Relaxed structures: ZnS

A uniaxial stress strained ZnS along [001]. Positive strain is tensile. The atoms and the rest of the lattice relaxed, so that the only stress is the imposed one.

ZnS (F-43m), relaxed in SCAN+rVV10 (VASP):
{"group": "F-43m", "cell": {"a": 5.359}, "sites": [["S", "4d", 0.25, 0.25, 0.75], ["Zn", "4a", 0, 0, 0]]}

ZnS (F-43m), -1% uniaxial strain along [001], relaxed in r2SCAN (VASP):
{"group": "I-4m2", "cell": {"a": 3.823, "c": 5.333}, "sites": [["S", "2d", 0, 0.5, 0.75], ["Zn", "2a", 0, 0, 0]]}

ZnS (F-43m), -1% uniaxial strain along [001], relaxed in PBEsol (Quantum ESPRESSO):
{"group": "I-4m2", "cell": {"a": 3.799, "c": 5.298}, "sites": [["S", "2d", 0, 0.5, 0.75], ["Zn", "2a", 0, 0, 0]]}

ZnS (F-43m), -1% uniaxial strain along [001], relaxed in PBEsol+D3(BJ) (GPAW):
{"group": "I-4m2", "cell": {"a": 3.769, "c": 5.257}, "sites": [["S", "2c", 0, 0.5, 0.25], ["Zn", "2a", 0, 0, 0]]}

ZnS (F-43m), -1% uniaxial strain along [001], relaxed in SCAN+rVV10 (VASP):
{"group": "I-4m2", "cell": {"a": 3.804, "c": 5.305}, "sites": [["S", "2c", 0, 0.5, 0.25], ["Zn", "2a", 0, 0, 0]]}

ZnS (F-43m), -2% uniaxial strain along [001], relaxed in r2SCAN (VASP):
{"group": "I-4m2", "cell": {"a": 3.838, "c": 5.279}, "sites": [["S", "2d", 0, 0.5, 0.75], ["Zn", "2a", 0, 0, 0]]}

ZnS (F-43m), -2% uniaxial strain along [001], relaxed in PBEsol (Quantum ESPRESSO):
{"group": "I-4m2", "cell": {"a": 3.813, "c": 5.245}, "sites": [["S", "2d", 0, 0.5, 0.75], ["Zn", "2a", 0, 0, 0]]}

ZnS (F-43m), -2% uniaxial strain along [001], relaxed in PBEsol+D3(BJ) (GPAW):
{"group": "I-4m2", "cell": {"a": 3.784, "c": 5.204}, "sites": [["S", "2d", 0, 0.5, 0.75], ["Zn", "2a", 0, 0, 0]]}

ZnS (F-43m), -2% uniaxial strain along [001], relaxed in SCAN+rVV10 (VASP):
{"group": "I-4m2", "cell": {"a": 3.819, "c": 5.251}, "sites": [["S", "2d", 0, 0.5, 0.75], ["Zn", "2a", 0, 0, 0]]}

ZnS (F-43m), -3% uniaxial strain along [001], relaxed in r2SCAN (VASP):
{"group": "I-4m2", "cell": {"a": 3.853, "c": 5.225}, "sites": [["S", "2d", 0, 0.5, 0.75], ["Zn", "2a", 0, 0, 0]]}

ZnS (F-43m), -3% uniaxial strain along [001], relaxed in PBEsol (Quantum ESPRESSO):
{"group": "I-4m2", "cell": {"a": 3.828, "c": 5.191}, "sites": [["S", "2c", 0, 0.5, 0.25], ["Zn", "2a", 0, 0, 0]]}

ZnS (F-43m), -3% uniaxial strain along [001], relaxed in PBEsol+D3(BJ) (GPAW):
{"group": "I-4m2", "cell": {"a": 3.799, "c": 5.15}, "sites": [["S", "2d", 0, 0.5, 0.75], ["Zn", "2a", 0, 0, 0]]}

ZnS (F-43m), -3% uniaxial strain along [001], relaxed in SCAN+rVV10 (VASP):
{"group": "I-4m2", "cell": {"a": 3.835, "c": 5.197}, "sites": [["S", "2d", 0, 0.5, 0.75], ["Zn", "2a", 0, 0, 0]]}

ZnS (F-43m), -3% uniaxial strain along [001], other dimensions held, relaxed in r2SCAN (VASP):
{"group": "I-4m2", "cell": {"a": 3.809, "c": 5.225}, "sites": [["S", "2d", 0, 0.5, 0.75], ["Zn", "2a", 0, 0, 0]]}

ZnS (F-43m), -3% uniaxial strain along [001], other dimensions held, relaxed in PBEsol (Quantum ESPRESSO):
{"group": "I-4m2", "cell": {"a": 3.784, "c": 5.191}, "sites": [["S", "2d", 0, 0.5, 0.75], ["Zn", "2a", 0, 0, 0]]}

ZnS (F-43m), -3% uniaxial strain along [001], other dimensions held, relaxed in PBEsol+D3(BJ) (GPAW):
{"group": "I-4m2", "cell": {"a": 3.755, "c": 5.15}, "sites": [["S", "2c", 0, 0.5, 0.25], ["Zn", "2a", 0, 0, 0]]}

ZnS (F-43m), -3% uniaxial strain along [001], other dimensions held, relaxed in SCAN+rVV10 (VASP):
{"group": "I-4m2", "cell": {"a": 3.789, "c": 5.197}, "sites": [["S", "2d", 0, 0.5, 0.75], ["Zn", "2a", 0, 0, 0]]}
